Relaxed structures from a DFT study of S on O's site in BeO (P63mc)

They can include metastable forms and reference structures, such as a clean host or a free molecule. Learned potentials proposed many of the starting structures, and made any amorphous part.

A periodic cell (Be112O111S), relaxed in r2SCAN:
224
Lattice="-1.3454 11.6517 -4.3705 -9.4179 6.991 4.3705 9.4179 -2.3303 8.741" pbc="T T T"
O -1.345 8.54 -2.717
O -2.746 10.81 -2.714
O 0.056 10.809 -2.715
O -4.119 13.191 -2.714
Be -1.345 10.095 -2.181
Be -2.908 12.303 -2.09
O 0.001 3.156 -0.619
O -1.347 5.452 -0.539
O -2.692 7.773 -0.535
O 0.002 7.775 -0.534
O -4.05 10.085 -0.526
O -1.346 10.102 -0.527
O 1.36 10.086 -0.526
O -5.4 12.423 -0.526
O -2.743 12.398 -0.47
O -6.724 14.755 -0.535
Be 0.001 1.554 -0.297
Be -1.341 3.899 -0.008
Be -2.692 6.222 -0.002
Be 0.001 6.224 -0.001
Be -4.041 8.539 0.003
Be -1.345 8.547 0.001
Be 1.353 8.54 0.005
Be -5.389 10.871 0.006
Be -2.701 10.853 0.031
Be 0.011 10.853 0.031
Be -6.735 13.204 0.003
Be -4.06 13.207 0.03
Be -8.067 15.53 -0.002
S 0 1.554 1.633
O -6.714 8.549 1.63
O -8.062 10.884 1.63
O -9.419 13.205 1.648
O -1.345 13.203 1.647
O -8.057 15.51 1.65
O -4.039 3.888 1.655
O -1.373 3.966 1.656
O 1.375 3.966 1.657
O -5.383 6.214 1.65
O -2.704 6.241 1.65
O 0.001 6.239 1.655
O 2.707 6.241 1.652
O -4.039 8.549 1.653
O -1.346 8.551 1.654
O 1.35 8.551 1.655
O 4.042 8.552 1.65
O -5.383 10.874 1.657
O -2.693 10.865 1.671
O 0.001 10.866 1.67
O 2.691 10.877 1.655
O -6.725 13.201 1.653
O -4.045 13.207 1.67
O -5.377 15.531 1.651
Be -2.692 3.11 2.19
Be 2.695 3.108 2.19
Be -4.037 5.442 2.185
Be 4.039 5.44 2.186
Be -1.367 5.491 2.189
Be 1.37 5.491 2.19
Be -5.378 7.767 2.183
Be -2.696 7.783 2.187
Be 0.001 7.783 2.188
Be 2.699 7.783 2.188
Be -6.729 10.097 2.182
Be -4.042 10.097 2.195
Be -1.346 10.097 2.199
Be 1.349 10.1 2.194
Be 4.035 10.102 2.184
Be -8.072 12.433 2.183
Be -5.385 12.424 2.195
Be -2.691 12.427 2.187
Be 0.001 12.428 2.187
Be -6.718 14.748 2.186
Be -9.416 14.756 2.185
Be -4.039 14.758 2.195
Be -8.038 17.043 2.189
Be 1.564 0.65 2.281
Be 0.001 3.359 2.28
O 4.058 0.773 3.845
O -2.687 3.105 3.843
O 2.689 3.104 3.843
O 5.384 3.107 3.838
O -6.717 5.429 3.831
O -4.03 5.437 3.836
O 4.034 5.435 3.836
O -1.349 5.457 3.844
O 1.351 5.456 3.845
O -8.03 7.743 3.751
O -5.369 7.764 3.832
O -2.687 7.775 3.837
O 0 7.776 3.839
O 2.689 7.773 3.838
O 5.373 7.76 3.831
O -6.733 10.094 3.841
O -4.04 10.099 3.843
O -1.348 10.099 3.845
O 1.343 10.1 3.841
O 4.027 10.097 3.833
O -8.07 12.442 3.833
O -5.384 12.425 3.843
O -2.69 12.428 3.839
O 0 12.429 3.838
O -6.721 14.758 3.837
O -4.038 14.755 3.839
O 1.399 0.746 3.901
O 0.001 3.168 3.9
Be 4.046 -0.78 4.376
Be 0.001 1.553 4.355
Be 2.717 1.554 4.401
Be 5.393 1.555 4.375
Be -4.035 3.883 4.37
Be -1.358 3.904 4.399
Be 1.36 3.903 4.4
Be 4.038 3.882 4.37
Be -8.059 6.21 4.362
Be -5.374 6.21 4.369
Be -2.692 6.224 4.374
Be 0.001 6.225 4.376
Be 2.695 6.222 4.374
Be 5.378 6.209 4.368
Be -6.717 8.534 4.363
Be -4.03 8.546 4.371
Be -1.344 8.549 4.374
Be 1.345 8.549 4.372
Be 4.032 8.544 4.37
Be 6.715 8.541 4.362
Be -8.076 10.889 4.363
Be -5.386 10.873 4.377
Be -2.693 10.877 4.374
Be -0.002 10.877 4.372
Be 2.686 10.875 4.372
Be 5.374 10.867 4.363
Be -6.723 13.211 4.372
Be -4.036 13.202 4.372
Be -1.345 13.204 4.371
Be 1.347 13.203 4.372
Be -5.378 15.536 4.372
Be -2.689 15.528 4.359
O 6.717 -0.769 6.001
O 2.701 1.554 6.04
O 5.386 1.555 6.026
O -1.352 3.889 6.038
O 1.355 3.888 6.038
O 4.036 3.876 6.022
O 6.727 3.885 6.02
O -5.361 6.203 6.024
O -2.685 6.215 6.023
O 0.002 6.215 6.026
O 2.689 6.211 6.024
O 5.368 6.189 6.019
O -6.642 8.528 6.027
O -4.007 8.546 6.021
O -1.338 8.547 6.023
O 1.34 8.544 6.022
O 4.019 8.535 6.024
O -5.377 10.877 6.027
O -2.692 10.879 6.023
O -0.008 10.878 6.022
O 2.663 10.875 6.022
O -4.034 13.203 6.022
O -1.345 13.205 6.023
O 1.345 13.203 6.021
O -2.691 15.522 6
Be 4.044 0.776 6.565
Be 6.731 0.779 6.552
Be 0.001 3.105 6.551
Be 2.697 3.104 6.566
Be 5.384 3.107 6.557
Be 8.071 3.113 6.552
Be -4.024 5.43 6.555
Be -1.343 5.44 6.56
Be 1.347 5.439 6.561
Be 4.031 5.423 6.555
Be 6.726 5.435 6.555
Be 5.348 7.722 6.559
Be -5.324 7.762 6.56
Be -2.676 7.769 6.554
Be 0.001 7.769 6.555
Be 2.682 7.763 6.553
Be -4.032 10.1 6.557
Be -1.348 10.103 6.554
Be 1.329 10.1 6.554
Be 3.981 10.093 6.56
Be -2.69 12.431 6.557
Be -0.001 12.43 6.556
Be 2.688 12.429 6.555
Be -4.037 14.755 6.552
Be -1.345 14.758 6.551
O 8.032 -1.577 8.122
O 4.041 0.776 8.213
O 6.735 0.775 8.211
O 0.001 3.101 8.199
O 2.696 3.104 8.21
O 5.385 3.107 8.208
O -4.031 5.434 8.204
O -1.344 5.438 8.207
O 1.347 5.437 8.207
O 4.036 5.429 8.204
O -2.686 7.77 8.2
O 0 7.77 8.204
O 2.688 7.766 8.2
O -1.347 10.104 8.202
O 1.338 10.102 8.203
O -2.691 12.431 8.208
O 0 12.432 8.207
O -1.345 14.765 8.21
Be 5.387 1.553 8.746
Be 1.346 3.875 8.729
Be 4.039 3.88 8.743
Be -2.693 6.218 8.73
Be 0.001 6.216 8.731
Be 2.696 6.215 8.73
Be 1.349 8.549 8.729
Be -1.348 8.551 8.729
Be -2.691 10.878 8.741
Be -0.003 10.878 8.739
Be -1.345 13.208 8.744
O 1.347 3.869 10.371
O 0.001 6.215 10.38
O -1.354 8.555 10.371
Be 2.693 3.102 10.922
Be -1.371 5.422 10.873
Be 1.374 5.42 10.873
Be 0.001 7.801 10.873

A periodic cell (Be112O111S, charge +2), relaxed in r2SCAN:
224
Lattice="-1.3454 11.6517 -4.3705 -9.4179 6.991 4.3705 9.4179 -2.3303 8.741" pbc="T T T"
O -1.344 8.553 -2.724
O -2.724 10.865 -2.742
O 0.031 10.864 -2.743
O -4.14 13.219 -2.735
Be -1.346 10.104 -2.196
Be -2.951 12.343 -2.182
O -1.347 10.11 -0.552
O -2.698 12.451 -0.585
O -1.328 5.394 -0.513
O -2.681 7.769 -0.539
O -0.003 7.759 -0.532
O -4.034 10.106 -0.544
O 1.339 10.102 -0.545
O -5.392 12.433 -0.534
O -6.728 14.756 -0.534
O -0.002 2.787 -0.019
Be -2.698 6.228 0.007
Be -0.002 6.216 0.025
Be -4.026 8.55 -0.005
Be 1.339 8.548 0.002
Be -1.343 8.551 -0.003
Be -5.369 10.883 0.001
Be -2.687 10.875 -0.009
Be -0.006 10.875 -0.009
Be -6.729 13.216 0.008
Be -4.055 13.224 0.007
Be -8.071 15.526 -0.004
Be -9.402 17.831 -0.029
Be -1.444 3.914 0.118
S -0.001 1.787 1.433
O -5.383 6.221 1.646
O -6.697 8.556 1.623
O -4.029 8.565 1.643
O -1.345 8.567 1.647
O 4.034 8.557 1.645
O -8.063 10.876 1.644
O -2.694 10.891 1.633
O -0.007 10.891 1.633
O 2.675 10.884 1.643
O -4.042 13.208 1.644
O -1.35 13.214 1.625
O -8.073 15.524 1.648
O -4.053 3.898 1.655
O -1.408 4.009 1.728
O 1.404 4.008 1.728
O -2.709 6.26 1.654
O -0.002 6.251 1.675
O 2.707 6.256 1.656
O 1.342 8.563 1.651
O -5.388 10.879 1.652
O -9.421 13.197 1.661
O -6.738 13.198 1.661
O -5.391 15.535 1.653
Be 1.602 0.69 2.188
Be -2.734 3.137 2.224
Be 2.73 3.136 2.224
Be 4.042 5.449 2.19
Be -4.043 5.454 2.189
Be -1.384 5.544 2.228
Be 1.381 5.543 2.229
Be -5.347 7.77 2.174
Be -2.692 7.804 2.187
Be -0.003 7.805 2.194
Be 2.692 7.798 2.188
Be -6.714 10.1 2.189
Be -4.034 10.113 2.179
Be -1.349 10.116 2.179
Be 1.332 10.113 2.18
Be 3.998 10.102 2.174
Be -8.08 12.434 2.202
Be -5.386 12.431 2.187
Be -2.694 12.436 2.178
Be -0.005 12.437 2.177
Be -9.42 14.76 2.187
Be -6.732 14.754 2.187
Be -4.052 14.758 2.189
Be -8.048 17.059 2.178
Be -0.002 3.483 2.383
O -8.005 7.702 3.726
O 1.347 0.799 3.785
O 4.04 0.783 3.833
O 5.385 3.113 3.841
O -6.714 5.42 3.824
O -4.031 5.445 3.838
O 4.031 5.442 3.84
O -5.361 7.769 3.821
O -2.685 7.786 3.84
O 2.683 7.783 3.842
O 5.365 7.754 3.824
O -6.743 10.093 3.849
O -4.039 10.107 3.83
O -1.351 10.109 3.832
O 1.333 10.106 3.833
O 4.014 10.101 3.821
O -5.393 12.426 3.838
O -2.696 12.433 3.826
O -0.004 12.433 3.825
O -6.74 14.754 3.836
O -4.052 14.753 3.83
O -2.697 3.121 3.854
O 2.695 3.121 3.854
O -0.002 3.189 3.92
O -1.35 5.479 3.872
O 1.347 5.478 3.872
O -0.003 7.789 3.851
O -8.094 12.384 3.858
Be -6.687 8.534 4.348
Be 6.708 8.511 4.341
Be 5.338 10.866 4.349
Be -2.703 15.501 4.344
Be 4.027 -0.773 4.366
Be -0.003 1.584 4.359
Be 2.704 1.573 4.377
Be 5.371 1.565 4.376
Be -4.049 3.894 4.378
Be -1.378 3.927 4.423
Be 1.375 3.927 4.423
Be 4.047 3.895 4.38
Be -5.373 6.212 4.362
Be -2.701 6.24 4.383
Be -0.001 6.247 4.397
Be 2.701 6.236 4.384
Be 5.377 6.208 4.366
Be 4.025 8.546 4.361
Be -4.023 8.557 4.365
Be -1.345 8.563 4.372
Be 1.34 8.56 4.372
Be -5.363 10.882 4.376
Be -2.691 10.884 4.365
Be -0.009 10.884 4.363
Be 2.67 10.879 4.363
Be -6.722 13.215 4.378
Be -4.041 13.201 4.366
Be -1.349 13.198 4.361
Be 1.342 13.201 4.364
Be -5.393 15.534 4.365
Be -7.978 10.903 4.489
O 6.693 -0.765 5.994
O 2.687 1.559 6.013
O 5.384 1.557 6.028
O -1.361 3.899 6.048
O 1.356 3.9 6.047
O 4.044 3.885 6.026
O 6.738 3.881 6.031
O -5.373 6.215 6.016
O -2.694 6.222 6.033
O 2.695 6.22 6.034
O 5.381 6.206 6.018
O -1.333 8.548 6.043
O 1.335 8.546 6.044
O 4.024 8.547 6.016
O -6.629 8.558 6.005
O -4.006 8.556 6.017
O -5.37 10.888 6.025
O -2.689 10.879 6.017
O -0.011 10.878 6.017
O 2.655 10.878 6.016
O -4.038 13.2 6.016
O -1.348 13.2 6.013
O 1.341 13.198 6.014
O -2.703 15.506 5.983
O -0.001 6.23 6.064
Be -0.002 3.111 6.549
Be 5.356 7.739 6.547
Be -2.686 7.775 6.548
Be 0 7.78 6.544
Be 2.693 7.769 6.547
Be -1.349 10.115 6.547
Be 1.324 10.113 6.548
Be -4.057 14.737 6.544
Be -1.348 14.737 6.534
Be 4.029 0.781 6.553
Be 6.711 0.778 6.561
Be 2.703 3.107 6.559
Be 5.386 3.112 6.561
Be 8.076 3.113 6.572
Be -4.04 5.433 6.553
Be -1.361 5.444 6.558
Be 1.359 5.444 6.558
Be 4.044 5.432 6.555
Be 6.732 5.44 6.553
Be -5.313 7.769 6.553
Be -4.024 10.109 6.557
Be 3.963 10.099 6.554
Be -2.692 12.428 6.551
Be -0.005 12.427 6.55
Be 2.676 12.43 6.555
O 8.003 -1.618 8.096
O 4.035 0.778 8.202
O 6.74 0.773 8.221
O -0.003 3.102 8.192
O 2.702 3.103 8.2
O 5.391 3.107 8.212
O -4.047 5.437 8.2
O -1.351 5.436 8.225
O 1.349 5.436 8.226
O 4.047 5.438 8.202
O -2.702 7.774 8.201
O 2.701 7.774 8.199
O -1.35 10.106 8.205
O 1.341 10.105 8.206
O -2.693 12.43 8.206
O -0.002 12.425 8.206
O -1.347 14.757 8.19
O -0.001 7.754 8.331
Be -0.001 6.151 8.646
Be 5.359 1.56 8.747
Be 1.353 3.849 8.714
Be 4.042 3.884 8.738
Be -2.723 6.221 8.72
Be 2.722 6.221 8.72
Be -1.416 8.586 8.702
Be 1.413 8.584 8.701
Be -2.696 10.887 8.746
Be -0.004 10.883 8.745
Be -1.346 13.2 8.736
Be -0.002 7.792 10.321
O 1.353 3.853 10.354
O -1.358 8.545 10.386
O -0.002 6.213 10.531
Be -1.488 5.358 10.841
Be 1.484 5.357 10.841
Be 2.707 3.082 10.915
Be -0.001 6.068 12.259

A periodic cell (Be112O111S, charge +4), relaxed in r2SCAN:
224
Lattice="-1.3454 11.6517 -4.3705 -9.4179 6.991 4.3705 9.4179 -2.3303 8.741" pbc="T T T"
O 0.011 10.865 -2.752
O -1.346 8.557 -2.718
O -2.7 10.896 -2.672
O -4.151 13.214 -2.669
Be -1.329 10.081 -2.15
Be -3.128 12.244 -1.98
O -1.343 5.415 -0.524
O -2.683 7.769 -0.536
O -0.001 7.752 -0.526
O -4.037 10.099 -0.53
O -1.347 10.097 -0.526
O 1.331 10.097 -0.543
O -5.403 12.427 -0.515
O -2.728 12.434 -0.516
O -6.733 14.753 -0.529
O 0.005 2.882 -0.191
Be -2.709 6.236 0.003
Be -0.004 6.214 0.018
Be -4.023 8.536 0.003
Be -1.34 8.533 0.013
Be 1.338 8.537 0.01
Be -2.687 10.841 0.045
Be -5.372 10.875 0.019
Be -0.01 10.853 0.017
Be 2.665 10.873 0.003
Be -6.744 13.22 0.023
Be -1.361 13.206 -0.006
Be -8.076 15.519 0
Be -5.412 15.548 0.021
Be -9.387 17.828 -0.049
Be -1.474 3.965 0.079
Be -4.086 13.231 0.06
S -0.222 1.678 0.966
O -5.384 6.215 1.642
O -6.667 8.554 1.586
O -4.02 8.558 1.647
O -8.06 10.872 1.627
O -0.002 10.88 1.644
O -1.353 13.202 1.624
O -4.057 3.892 1.66
O 1.317 3.882 1.706
O -1.413 3.977 1.707
O -2.714 6.25 1.656
O -0.007 6.222 1.677
O 2.688 6.221 1.66
O 1.346 8.548 1.658
O 4.042 8.55 1.657
O -1.34 8.552 1.66
O -5.386 10.876 1.659
O -2.693 10.877 1.66
O 2.689 10.872 1.651
O -9.424 13.195 1.657
O -6.744 13.195 1.67
O -4.053 13.206 1.67
O -8.077 15.52 1.653
O -5.398 15.532 1.664
Be 1.617 0.615 2.243
Be 2.708 3.1 2.22
Be -4.048 5.45 2.192
Be 4.038 5.441 2.192
Be 1.365 5.523 2.224
Be -1.399 5.551 2.226
Be -5.324 7.764 2.17
Be -2.688 7.798 2.195
Be 0.002 7.793 2.2
Be 2.692 7.784 2.192
Be -6.709 10.096 2.173
Be -4.035 10.104 2.195
Be -1.344 10.102 2.196
Be 1.34 10.1 2.186
Be 4.018 10.091 2.182
Be -8.086 12.431 2.199
Be -5.395 12.424 2.204
Be -2.698 12.427 2.194
Be -0.004 12.424 2.182
Be -6.738 14.746 2.198
Be -9.421 14.753 2.193
Be -4.066 14.751 2.199
Be -8.045 17.04 2.182
Be -2.758 3.143 2.257
Be -0.064 3.572 2.393
O -7.967 7.703 3.624
O 1.323 0.785 3.779
O 4.019 0.778 3.826
O 2.684 3.107 3.842
O 5.373 3.114 3.836
O -6.715 5.415 3.82
O -4.034 5.441 3.843
O 4.038 5.449 3.839
O -5.361 7.765 3.82
O -2.686 7.774 3.848
O 2.701 7.78 3.846
O 5.415 7.809 3.849
O -6.742 10.086 3.835
O -4.042 10.1 3.839
O -1.35 10.098 3.841
O 1.342 10.096 3.836
O 4.056 10.107 3.839
O -2.698 12.427 3.836
O -0.003 12.422 3.827
O -6.739 14.748 3.847
O -4.055 14.746 3.838
O -2.71 3.118 3.875
O -0.028 3.135 3.861
O 1.338 5.448 3.859
O -1.351 5.457 3.871
O 0.002 7.771 3.857
O -8.095 12.378 3.86
O -5.396 12.418 3.851
Be -6.684 8.532 4.323
Be -2.693 15.418 4.313
Be 2.693 1.564 4.382
Be 5.347 1.575 4.372
Be -1.398 3.911 4.431
Be 1.374 3.897 4.406
Be 4.042 3.893 4.373
Be -5.375 6.209 4.359
Be -2.708 6.232 4.386
Be -0.004 6.235 4.395
Be 2.705 6.228 4.375
Be 5.385 6.21 4.366
Be 6.756 8.446 4.438
Be -4.026 8.553 4.365
Be -1.346 8.555 4.372
Be 1.346 8.552 4.371
Be 4.039 8.55 4.376
Be -7.978 10.898 4.445
Be -5.366 10.874 4.378
Be -2.695 10.875 4.37
Be -0.009 10.873 4.365
Be 2.659 10.88 4.367
Be 5.247 10.944 4.446
Be -6.726 13.206 4.38
Be -4.047 13.186 4.378
Be -1.345 13.174 4.366
Be 1.34 13.189 4.361
Be -5.4 15.526 4.375
O 6.708 -0.765 5.995
O 2.685 1.545 6.008
O 5.382 1.55 6.024
O 1.347 3.879 6.023
O 4.039 3.878 6.014
O 6.728 3.885 6.025
O -5.388 6.213 6.014
O -2.696 6.213 6.048
O 2.695 6.212 6.02
O 5.384 6.213 6.015
O -6.718 8.536 5.99
O -1.345 8.547 6.042
O 1.332 8.543 6.041
O 4.03 8.547 6.03
O -4.035 8.552 6.015
O -5.402 10.873 6.027
O -2.704 10.88 6.02
O -0.019 10.877 6.016
O 2.648 10.873 6.017
O -4.042 13.212 6.029
O -1.353 13.2 6.017
O 1.341 13.184 6.012
O -2.683 15.517 5.991
O -1.36 3.893 6.056
O -0.01 6.219 6.085
Be 0.002 3.09 6.54
Be 2.706 3.092 6.546
Be -1.371 5.435 6.538
Be 1.373 5.422 6.529
Be 4.043 5.419 6.545
Be -5.333 7.759 6.548
Be -2.702 7.781 6.534
Be -0.008 7.793 6.521
Be 2.684 7.76 6.54
Be -1.361 10.119 6.543
Be 1.308 10.113 6.547
Be -1.337 14.731 6.536
Be 4.03 0.772 6.552
Be 6.712 0.782 6.556
Be 5.382 3.109 6.554
Be 8.068 3.124 6.558
Be -4.055 5.426 6.55
Be 6.733 5.435 6.558
Be 5.327 7.707 6.583
Be -4.038 10.107 6.556
Be 3.911 10.089 6.589
Be -2.698 12.428 6.555
Be -0.01 12.421 6.552
Be 2.668 12.425 6.563
Be -4.045 14.756 6.559
O 4.036 0.77 8.203
O 6.73 0.773 8.232
O 0.003 3.082 8.18
O 2.705 3.088 8.184
O 5.387 3.105 8.208
O -4.061 5.434 8.199
O 1.372 5.418 8.194
O 4.057 5.429 8.188
O -2.722 7.782 8.187
O 2.706 7.771 8.187
O -1.36 10.114 8.198
O 1.338 10.109 8.201
O -2.693 12.439 8.209
O -0.005 12.426 8.208
O -1.343 14.771 8.201
O -1.349 5.433 8.321
O -0.002 7.768 8.325
O 8.268 -1.447 8.546
Be 0.056 6.179 8.523
Be 1.363 3.825 8.688
Be 4.04 3.878 8.728
Be 2.745 6.22 8.691
Be -2.797 6.265 8.686
Be -1.446 8.607 8.685
Be 1.436 8.599 8.687
Be -2.706 10.893 8.742
Be -0.01 10.883 8.742
Be -1.34 13.186 8.742
Be 5.336 1.576 8.751
Be -1.405 5.405 10.213
Be -0.009 7.83 10.208
O 1.365 3.82 10.324
O -0.012 6.217 10.448
O -1.371 8.552 10.367
Be 1.599 5.285 10.774
Be 2.721 3.055 10.909
Be 0.134 6.136 11.99

A periodic cell (Be112O111S, charge -2), relaxed in r2SCAN:
224
Lattice="-1.3454 11.6517 -4.3705 -9.4179 6.991 4.3705 9.4179 -2.3303 8.741" pbc="T T T"
O -2.592 10.67 -2.834
O -4.16 13.391 -2.831
O -1.302 8.485 -2.725
O 0.092 10.801 -2.72
Be -1.316 10.052 -2.208
Be -3.083 12.209 -2.003
O 0.001 3.147 -0.611
O -1.336 5.455 -0.542
O -2.678 7.762 -0.533
O 0.015 7.769 -0.532
O -1.33 10.096 -0.528
O 1.369 10.083 -0.527
O -6.723 14.769 -0.532
O -4.037 10.033 -0.424
O -5.439 12.455 -0.421
Be -0.018 1.54 -0.251
O -2.652 12.449 -0.338
Be -1.343 3.9 -0.009
Be -2.686 6.226 -0.008
Be 0.005 6.223 0
Be -4.033 8.521 0.002
Be 1.356 8.54 0.004
Be -1.346 8.55 -0.008
Be -5.362 10.882 0.014
Be -2.705 10.874 0.031
Be 0.009 10.853 0.028
Be -6.745 13.215 0.003
Be -4.043 13.187 0.032
Be -8.058 15.529 -0.008
Be -5.376 15.528 -0.008
O -4.064 3.947 1.648
O 2.704 6.232 1.646
O 4.039 8.549 1.641
O -6.712 8.552 1.636
O 1.348 8.553 1.648
O -8.054 10.877 1.635
O 2.69 10.878 1.648
O -9.404 13.187 1.647
S -0.08 1.504 1.681
O -1.361 3.997 1.652
O 1.37 3.954 1.662
O -5.388 6.23 1.65
O 0.007 6.245 1.655
O -2.7 6.25 1.652
O -4.036 8.531 1.68
O -1.342 8.551 1.657
O -5.381 10.871 1.688
O -2.682 10.861 1.701
O 0.003 10.867 1.674
O -6.735 13.208 1.679
O -4.04 13.214 1.7
O -1.312 13.217 1.691
O -8.044 15.507 1.651
O -5.372 15.532 1.654
Be 2.686 3.102 2.196
Be -2.713 3.154 2.164
Be 4.041 5.439 2.192
Be -4.046 5.459 2.183
Be -1.363 5.499 2.188
Be 1.367 5.483 2.191
Be -5.378 7.771 2.189
Be -2.693 7.784 2.191
Be 0.003 7.786 2.188
Be 2.694 7.777 2.18
Be -6.721 10.097 2.187
Be -4.035 10.091 2.192
Be -1.344 10.097 2.203
Be 1.352 10.101 2.2
Be 4.034 10.101 2.188
Be -8.065 12.425 2.187
Be -5.384 12.427 2.192
Be -2.68 12.43 2.181
Be 0.015 12.428 2.201
Be -9.402 14.735 2.182
Be -6.713 14.745 2.19
Be -4.035 14.754 2.199
Be -8.027 17.039 2.188
Be 1.533 0.652 2.277
Be -0.011 3.328 2.277
O 4.065 0.772 3.843
O -2.684 3.116 3.843
O 2.692 3.103 3.847
O 5.386 3.107 3.835
O -6.705 5.432 3.829
O -4.027 5.447 3.84
O 4.027 5.431 3.827
O -1.349 5.46 3.846
O 1.348 5.453 3.842
O -8.036 7.745 3.761
O -5.374 7.766 3.844
O -2.687 7.774 3.846
O -0.007 7.773 3.838
O 2.667 7.758 3.803
O 5.373 7.75 3.804
O -6.735 10.091 3.85
O 1.341 10.093 3.834
O 4.021 10.097 3.806
O -8.068 12.432 3.841
O -2.684 12.426 3.845
O 0.011 12.423 3.846
O -6.715 14.757 3.842
O -4.033 14.757 3.844
O 1.423 0.746 3.909
O 0.013 3.181 3.91
O -4.039 10.095 3.852
O -1.343 10.096 3.851
O -5.381 12.422 3.851
Be 4.049 -0.782 4.378
Be 0.032 1.567 4.39
Be 2.725 1.552 4.405
Be 5.396 1.558 4.373
Be -1.358 3.896 4.397
Be 1.363 3.907 4.402
Be 4.04 3.89 4.378
Be -8.056 6.203 4.36
Be -5.371 6.21 4.371
Be -2.69 6.222 4.375
Be 0.002 6.223 4.375
Be 2.698 6.222 4.374
Be 5.385 6.218 4.416
Be -6.729 8.532 4.373
Be -4.032 8.547 4.375
Be -1.343 8.549 4.378
Be 1.348 8.548 4.373
Be 4.021 8.534 4.359
Be 6.739 8.506 4.351
Be -8.081 10.876 4.373
Be -5.385 10.87 4.38
Be -2.69 10.875 4.375
Be 0.01 10.871 4.383
Be 2.701 10.871 4.422
Be -6.719 13.204 4.372
Be -4.031 13.198 4.373
Be -1.337 13.199 4.37
Be -5.373 15.534 4.375
Be -2.685 15.527 4.364
O 3.907 8.466 5.929
O 6.719 -0.769 5.991
O 2.71 1.551 6.043
O 5.388 1.552 6.012
O -1.348 3.886 6.044
O 1.357 3.884 6.043
O 4.03 3.857 6.02
O 6.742 3.857 6.016
O 5.378 6.097 5.995
O -5.349 6.201 6.026
O -2.681 6.212 6.026
O -0.001 6.209 6.024
O 2.673 6.186 6.018
O -6.651 8.525 6.033
O -4.011 8.542 6.026
O -1.348 8.541 6.024
O 1.311 8.537 6.016
O -5.382 10.871 6.029
O -2.695 10.873 6.024
O -0.027 10.875 6.022
O 2.593 10.922 6.001
O -4.034 13.199 6.017
O -1.344 13.2 6.012
O 1.332 13.225 6.021
O -2.687 15.522 5.994
Be 6.736 0.787 6.538
Be 5.388 3.111 6.549
Be 8.079 3.109 6.548
Be 4.064 5.444 6.542
Be 6.708 5.448 6.537
Be 2.671 7.753 6.534
Be 1.365 10.111 6.544
Be 2.692 12.402 6.541
Be -1.332 14.752 6.537
Be 4.051 0.775 6.57
Be 0.011 3.107 6.565
Be 2.704 3.104 6.567
Be -4.019 5.426 6.556
Be -1.338 5.436 6.561
Be 1.354 5.434 6.559
Be -5.33 7.759 6.562
Be -2.677 7.766 6.556
Be 0 7.77 6.553
Be -4.033 10.101 6.559
Be -1.346 10.101 6.555
Be -2.687 12.43 6.56
Be 0.006 12.425 6.55
Be -4.036 14.752 6.557
Be 5.386 8.2 6.695
Be 4.405 9.885 6.695
O 8.033 -1.578 8.107
O 4.049 0.787 8.204
O 6.737 0.815 8.162
O 0.006 3.106 8.209
O 2.696 3.103 8.21
O 5.386 3.12 8.201
O -4.026 5.433 8.203
O -1.341 5.437 8.206
O 1.349 5.438 8.206
O 4.034 5.422 8.208
O -2.681 7.769 8.199
O 0.004 7.765 8.201
O 2.693 7.765 8.201
O -1.346 10.097 8.201
O 1.334 10.097 8.208
O -2.675 12.424 8.197
O 0.015 12.42 8.201
O -1.305 14.742 8.161
Be 6.704 -0.752 8.722
Be 5.388 1.564 8.743
Be 1.354 3.88 8.731
Be 4.038 3.887 8.737
Be -2.688 6.217 8.732
Be 0.008 6.215 8.73
Be 2.709 6.222 8.725
Be -1.337 8.55 8.727
Be 1.364 8.55 8.724
Be -2.686 10.882 8.745
Be 0.005 10.869 8.733
Be -1.332 13.199 8.74
Be 2.704 1.548 8.751
O 1.354 3.881 10.365
O 0.006 6.214 10.373
O -1.338 8.549 10.362
Be 2.697 3.106 10.92
Be -1.369 5.421 10.879
Be 1.373 5.426 10.88
Be 0.008 7.791 10.879
